Relaxed structures: Fe2B

In Fe2B, every B atom was replaced by C, Al, P or Ga. Each began in the structure of Fe2B, and the atoms and the lattice relaxed within its symmetry.

Fe2B (I4/mcm), spin-polarized, relaxed in SOGGA (VASP):
{"group": "I4/mcm", "cell": {"a": 4.978, "c": 4.145}, "sites": [["B", "4a", 0, 0, 0.25], ["Fe", "8h", 0.165, 0.335, 0.5]]}

Fe2C (I4/mcm), spin-polarized, relaxed in r2SCAN (our DFT code):
{"group": "I4/mcm", "cell": {"a": 4.84, "c": 4.564}, "sites": [["C", "4a", 0, 0, 0.25], ["Fe", "8h", 0.1772, 0.3228, 0.5]]}

Fe2C (I4/mcm), spin-polarized, relaxed in SOGGA (VASP):
{"group": "I4/mcm", "cell": {"a": 4.748, "c": 4.437}, "sites": [["C", "4a", 0, 0, 0.25], ["Fe", "8h", 0.1776, 0.3225, 0.5]]}

Fe2C (I4/mcm), spin-polarized, relaxed in r2SCAN+rVV10 (our DFT code):
{"group": "I4/mcm", "cell": {"a": 4.821, "c": 4.548}, "sites": [["C", "4a", 0, 0, 0.25], ["Fe", "8h", 0.1771, 0.3229, 0.5]]}

Fe2C (I4/mcm), spin-polarized, relaxed in HSE06 (our DFT code) (doubtful):
{"group": "I4/mcm", "cell": {"a": 5.052, "c": 4.447}, "sites": [["C", "4a", 0, 0, 0.25], ["Fe", "8h", 0.1758, 0.3242, 0.5]]}

Fe2Al (I4/mcm), spin-polarized, unstable to distortion according to a learned potential, relaxed in PBEsol (our DFT code):
{"group": "I4/mcm", "cell": {"a": 5.509, "c": 4.879}, "sites": [["Al", "4a", 0, 0, 0.25], ["Fe", "8h", 0.1464, 0.3536, 0.5]]}

Fe2Al (I4/mcm), spin-polarized, unstable to distortion according to a learned potential, relaxed in SOGGA (VASP):
{"group": "I4/mcm", "cell": {"a": 5.501, "c": 4.874}, "sites": [["Al", "4a", 0, 0, 0.25], ["Fe", "8h", 0.1462, 0.3538, 0.5]]}

Fe2Al (I4/mcm), spin-polarized, unstable to distortion according to a learned potential, relaxed in r2SCAN+rVV10 (our DFT code):
{"group": "I4/mcm", "cell": {"a": 5.597, "c": 4.941}, "sites": [["Al", "4a", 0, 0, 0.25], ["Fe", "8h", 0.1477, 0.3523, 0.5]]}

Fe2Al (I4/mcm), spin-polarized, unstable to distortion according to a learned potential, relaxed in HISS (our DFT code):
{"group": "I4/mcm", "cell": {"a": 5.774, "c": 5.092}, "sites": [["Al", "4a", 0, 0, 0.25], ["Fe", "8h", 0.1555, 0.3445, 0.5]]}

Fe2Al (I4/mcm), spin-polarized, unstable to distortion according to a learned potential, relaxed in HSE06 (our DFT code):
{"group": "I4/mcm", "cell": {"a": 5.696, "c": 5.023}, "sites": [["Al", "4a", 0, 0, 0.25], ["Fe", "8h", 0.1499, 0.3501, 0.5]]}

Fe2P (I4/mcm), spin-polarized, relaxed in r2SCAN (our DFT code):
{"group": "I4/mcm", "cell": {"a": 5.298, "c": 4.809}, "sites": [["Fe", "8h", 0.1668, 0.3332, 0.5], ["P", "4a", 0, 0, 0.25]]}

Fe2P (I4/mcm), spin-polarized, relaxed in PBEsol (our DFT code):
{"group": "I4/mcm", "cell": {"a": 5.115, "c": 4.884}, "sites": [["Fe", "8h", 0.171, 0.329, 0.5], ["P", "4a", 0, 0, 0.25]]}

Fe2P (I4/mcm), spin-polarized, relaxed in SOGGA (VASP):
{"group": "I4/mcm", "cell": {"a": 5.115, "c": 4.85}, "sites": [["Fe", "8h", 0.1699, 0.3301, 0.5], ["P", "4a", 0, 0, 0.25]]}

Fe2P (I4/mcm), spin-polarized, relaxed in r2SCAN+rVV10 (our DFT code):
{"group": "I4/mcm", "cell": {"a": 5.155, "c": 4.88}, "sites": [["Fe", "8h", 0.1703, 0.3297, 0.5], ["P", "4a", 0, 0, 0.25]]}

Fe2P (I4/mcm), spin-polarized, relaxed in HSE06 (our DFT code) (doubtful):
{"group": "I4/mcm", "cell": {"a": 5.503, "c": 5.007}, "sites": [["Fe", "8h", 0.1631, 0.3369, 0.5], ["P", "4a", 0, 0, 0.25]]}

Fe2Ga (I4/mcm), spin-polarized, relaxed in r2SCAN (our DFT code):
{"group": "I4/mcm", "cell": {"a": 5.653, "c": 4.899}, "sites": [["Fe", "8h", 0.1468, 0.3532, 0.5], ["Ga", "4a", 0, 0, 0.25]]}

Fe2Ga (I4/mcm), spin-polarized, relaxed in PBEsol (our DFT code):
{"group": "I4/mcm", "cell": {"a": 5.553, "c": 4.854}, "sites": [["Fe", "8h", 0.1456, 0.3544, 0.5], ["Ga", "4a", 0, 0, 0.25]]}

Fe2Ga (I4/mcm), spin-polarized, relaxed in SOGGA (VASP):
{"group": "I4/mcm", "cell": {"a": 5.542, "c": 4.841}, "sites": [["Fe", "8h", 0.1456, 0.3544, 0.5], ["Ga", "4a", 0, 0, 0.25]]}

Fe2Ga (I4/mcm), spin-polarized, relaxed in r2SCAN+rVV10 (our DFT code):
{"group": "I4/mcm", "cell": {"a": 5.631, "c": 4.882}, "sites": [["Fe", "8h", 0.1469, 0.3531, 0.5], ["Ga", "4a", 0, 0, 0.25]]}

Fe2Ga (I4/mcm), spin-polarized, relaxed in HSE06 (our DFT code):
{"group": "I4/mcm", "cell": {"a": 5.821, "c": 4.903}, "sites": [["Fe", "8h", 0.1503, 0.3497, 0.5], ["Ga", "4a", 0, 0, 0.25]]}

Fe2C (I4/mcm), held on the lattice of Fe2B, spin-polarized, relaxed in r2SCAN (our DFT code):
{"group": "I4/mcm", "cell": {"a": 5.089, "c": 4.238}, "sites": [["C", "4a", 0, 0, 0.25], ["Fe", "8h", 0.1712, 0.3288, 0.5]]}

Fe2C (I4/mcm), held on the lattice of Fe2B, spin-polarized, relaxed in PBEsol (our DFT code):
{"group": "I4/mcm", "cell": {"a": 4.983, "c": 4.156}, "sites": [["C", "4a", 0, 0, 0.25], ["Fe", "8h", 0.1714, 0.3286, 0.5]]}

Fe2C (I4/mcm), held on the lattice of Fe2B, spin-polarized, relaxed in SOGGA (VASP):
{"group": "I4/mcm", "cell": {"a": 4.978, "c": 4.145}, "sites": [["C", "4a", 0, 0, 0.25], ["Fe", "8h", 0.1709, 0.3291, 0.5]]}

Fe2C (I4/mcm), held on the lattice of Fe2B, spin-polarized, relaxed in r2SCAN+rVV10 (our DFT code):
{"group": "I4/mcm", "cell": {"a": 5.078, "c": 4.225}, "sites": [["C", "4a", 0, 0, 0.25], ["Fe", "8h", 0.171, 0.329, 0.5]]}

Fe2C (I4/mcm), held on the lattice of Fe2B, spin-polarized, relaxed in HSE06 (our DFT code):
{"group": "I4/mcm", "cell": {"a": 5.231, "c": 4.183}, "sites": [["C", "4a", 0, 0, 0.25], ["Fe", "8h", 0.173, 0.327, 0]]}
